Relaxed structures: Ta3NbAs3P

Biaxial strain was applied to Ta3NbAs3P in the (001) plane. Positive strain is tensile. Indices refer to the conventional cell of the ordered crystal (C2). On the tetragonal axes of the simpler crystal in which As and P, and Ta and Nb, aren't told apart, (001) is of the type {110}. The atoms and the rest of the lattice relaxed, so that the only stress is the imposed one.

Ta3NbAs3P (C2), relaxed in SCAN (VASP):
{"group": "C2", "cell": {"a": 4.815, "b": 11.521, "c": 4.813, "beta": 90.13}, "sites": [["As", "2b", 0, 0.4163, 0.5], ["As", "4c", 0.2457, 0.1677, 0.2532], ["Nb", "2a", 0, 0.4985, 0], ["P", "2a", 0, 0.9182, 0], ["Ta", "2b", 0, 0.9967, 0.5], ["Ta", "4c", 0.2427, 0.7522, 0.2443]]}

Ta3NbAs3P (C2), +0.8% biaxial strain in the (001) plane, relaxed in PBE (VASP):
{"group": "C2", "cell": {"a": 4.901, "b": 11.748, "c": 4.844, "beta": 90.06}, "sites": [["As", "2b", 0, 0.4163, 0.5], ["As", "4c", 0.2458, 0.1672, 0.2527], ["Nb", "2a", 0, 0.4986, 0], ["P", "2a", 0, 0.9182, 0], ["Ta", "2b", 0, 0.9965, 0.5], ["Ta", "4c", 0.2419, 0.7527, 0.2443]]}

Ta3NbAs3P (C2), +1.6% biaxial strain in the (001) plane, relaxed in PBE (VASP):
{"group": "C2", "cell": {"a": 4.94, "b": 11.841, "c": 4.828, "beta": 90.03}, "sites": [["As", "2a", 0, 0.9161, 0], ["As", "4c", 0.2458, 0.6671, 0.7529], ["Nb", "2b", 0, 0.9988, 0.5], ["P", "2b", 0, 0.418, 0.5], ["Ta", "2a", 0, 0.4964, 0], ["Ta", "4c", 0.2417, 0.253, 0.7443]]}

Ta3NbAs3P (C2), +2.4% biaxial strain in the (001) plane, relaxed in PBE (VASP):
{"group": "C2", "cell": {"a": 4.979, "b": 11.934, "c": 4.813, "beta": 90.0}, "sites": [["As", "2b", 0, 0.5842, 0.5], ["As", "4c", 0.2458, 0.8331, 0.747], ["Nb", "2a", 0, 0.5009, 0], ["P", "2a", 0, 0.0822, 0], ["Ta", "2b", 0, 0.0036, 0.5], ["Ta", "4c", 0.2415, 0.2467, 0.7557]]}

Ta3NbAs3P (C2), +2.4% biaxial strain in the (001) plane, relaxed in SCAN (VASP):
{"group": "C2", "cell": {"a": 4.931, "b": 11.793, "c": 4.766, "beta": 90.06}, "sites": [["As", "2b", 0, 0.4156, 0.5], ["As", "4c", 0.2457, 0.1673, 0.2535], ["Nb", "2a", 0, 0.4992, 0], ["P", "2a", 0, 0.9175, 0], ["Ta", "2b", 0, 0.9967, 0.5], ["Ta", "4c", 0.2423, 0.7529, 0.2442]]}

Ta3NbAs3P (C2), +2.4% biaxial strain in the (001) plane, other dimensions held, relaxed in PBE (VASP):
{"group": "C2", "cell": {"a": 4.979, "b": 11.934, "c": 4.859, "beta": 90.09}, "sites": [["As", "2a", 0, 0.916, 0], ["As", "4c", 0.2458, 0.6671, 0.7529], ["Nb", "2b", 0, 0.9989, 0.5], ["P", "2b", 0, 0.4178, 0.5], ["Ta", "2a", 0, 0.4964, 0], ["Ta", "4c", 0.2415, 0.2531, 0.7443]]}
